Relaxed structures: In3Sn4

In In3Sn4, one In atom in 15 (next to 8 In and 4 Sn) was replaced by Si or Ga. All runs used one cell of 35 atoms, in which the atoms and the lattice relaxed.

In3Sn4 (I4/mmm), relaxed in PBEsol:
{"group": "I4/mmm", "cell": {"a": 3.532, "c": 29.284}, "sites": [["In", "2a", 0, 0, 0], ["In", "4e", 0, 0, 0.2856], ["Sn", "4e", 0, 0, 0.1428], ["Sn", "4e", 0, 0, 0.4283]]}

In3Sn4 (I4/mmm), relaxed in HISS:
{"group": "I4/mmm", "cell": {"a": 3.56, "c": 29.5}, "sites": [["In", "2a", 0, 0, 0], ["In", "4e", 0, 0, 0.2861], ["Sn", "4e", 0, 0, 0.1422], ["Sn", "4e", 0, 0, 0.428]]}

In3Sn4 (I4/mmm), relaxed in HSE06:
{"group": "I4/mmm", "cell": {"a": 3.573, "c": 29.621}, "sites": [["In", "2a", 0, 0, 0], ["In", "4e", 0, 0, 0.2862], ["Sn", "4e", 0, 0, 0.142], ["Sn", "4e", 0, 0, 0.4279]]}

Si substituting for In (next to 8 In and 4 Sn) in In3Sn4 (I4/mmm), 1 in 15, relaxed in PBEsol:
{"group": "I4", "cell": {"a": 7.955, "c": 28.563}, "sites": [["In", "2a", 0, 0, 0.3117], ["In", "2a", 0, 0, 0.6006], ["In", "8c", 0.0812, 0.2923, 0.3852], ["In", "8c", 0.0927, 0.2781, 0.8195], ["In", "8c", 0.1095, 0.3061, 0.0988], ["Si", "2a", 0, 0, 0.891], ["Sn", "2a", 0, 0, 0.0315], ["Sn", "2a", 0, 0, 0.1705], ["Sn", "2a", 0, 0, 0.461], ["Sn", "2a", 0, 0, 0.739], ["Sn", "8c", 0.0896, 0.2803, 0.9517], ["Sn", "8c", 0.0957, 0.3048, 0.2461], ["Sn", "8c", 0.1046, 0.3074, 0.5242], ["Sn", "8c", 0.1108, 0.3056, 0.6731]]}

Si substituting for In (next to 8 In and 4 Sn) in In3Sn4 (I4/mmm), 1 in 15, relaxed in HSE06:
{"group": "I4", "cell": {"a": 8.075, "c": 28.723}, "sites": [["In", "2a", 0, 0, 0.31], ["In", "2a", 0, 0, 0.6007], ["In", "8c", 0.0757, 0.2884, 0.3858], ["In", "8c", 0.0892, 0.276, 0.8192], ["In", "8c", 0.1151, 0.311, 0.0989], ["Si", "2a", 0, 0, 0.8938], ["Sn", "2a", 0, 0, 0.0336], ["Sn", "2a", 0, 0, 0.1679], ["Sn", "2a", 0, 0, 0.4656], ["Sn", "2a", 0, 0, 0.7357], ["Sn", "8c", 0.0884, 0.2774, 0.9511], ["Sn", "8c", 0.0946, 0.3039, 0.2458], ["Sn", "8c", 0.1127, 0.3134, 0.5228], ["Sn", "8c", 0.1163, 0.3096, 0.6746]]}

Ga substituting for In (next to 8 In and 4 Sn) in In3Sn4 (I4/mmm), 1 in 15, relaxed in PBEsol:
{"group": "I4", "cell": {"a": 7.884, "c": 29.149}, "sites": [["Ga", "2a", 0, 0, 0.8868], ["In", "2a", 0, 0, 0.3143], ["In", "2a", 0, 0, 0.6], ["In", "8c", 0.0954, 0.2997, 0.3854], ["In", "8c", 0.0972, 0.2902, 0.8167], ["In", "8c", 0.1038, 0.3016, 0.0995], ["Sn", "2a", 0, 0, 0.0299], ["Sn", "2a", 0, 0, 0.1717], ["Sn", "2a", 0, 0, 0.4573], ["Sn", "2a", 0, 0, 0.7414], ["Sn", "8c", 0.0973, 0.2901, 0.955], ["Sn", "8c", 0.0977, 0.3015, 0.2443], ["Sn", "8c", 0.0981, 0.3024, 0.5267], ["Sn", "8c", 0.1036, 0.3024, 0.6721]]}

Ga substituting for In (next to 8 In and 4 Sn) in In3Sn4 (I4/mmm), 1 in 15, relaxed in HISS:
{"group": "I4", "cell": {"a": 7.943, "c": 29.38}, "sites": [["Ga", "2a", 0, 0, 0.8871], ["In", "2a", 0, 0, 0.3136], ["In", "2a", 0, 0, 0.6003], ["In", "8c", 0.0941, 0.2988, 0.386], ["In", "8c", 0.0962, 0.2903, 0.8163], ["In", "8c", 0.1059, 0.303, 0.0993], ["Sn", "2a", 0, 0, 0.0308], ["Sn", "2a", 0, 0, 0.1713], ["Sn", "2a", 0, 0, 0.4586], ["Sn", "2a", 0, 0, 0.74], ["Sn", "8c", 0.0952, 0.2886, 0.9554], ["Sn", "8c", 0.0987, 0.3014, 0.2438], ["Sn", "8c", 0.0988, 0.3032, 0.5261], ["Sn", "8c", 0.1059, 0.305, 0.6726]]}

Ga substituting for In (next to 8 In and 4 Sn) in In3Sn4 (I4/mmm), 1 in 15, relaxed in HSE06:
{"group": "I4", "cell": {"a": 7.969, "c": 29.519}, "sites": [["Ga", "2a", 0, 0, 0.8872], ["In", "2a", 0, 0, 0.3138], ["In", "2a", 0, 0, 0.6], ["In", "8c", 0.095, 0.2996, 0.3861], ["In", "8c", 0.0969, 0.2908, 0.8161], ["In", "8c", 0.1051, 0.3022, 0.0994], ["Sn", "2a", 0, 0, 0.0303], ["Sn", "2a", 0, 0, 0.1717], ["Sn", "2a", 0, 0, 0.4584], ["Sn", "2a", 0, 0, 0.7403], ["Sn", "8c", 0.0964, 0.289, 0.9556], ["Sn", "8c", 0.0983, 0.3033, 0.5262], ["Sn", "8c", 0.0987, 0.3014, 0.2436], ["Sn", "8c", 0.1046, 0.3043, 0.6726]]}
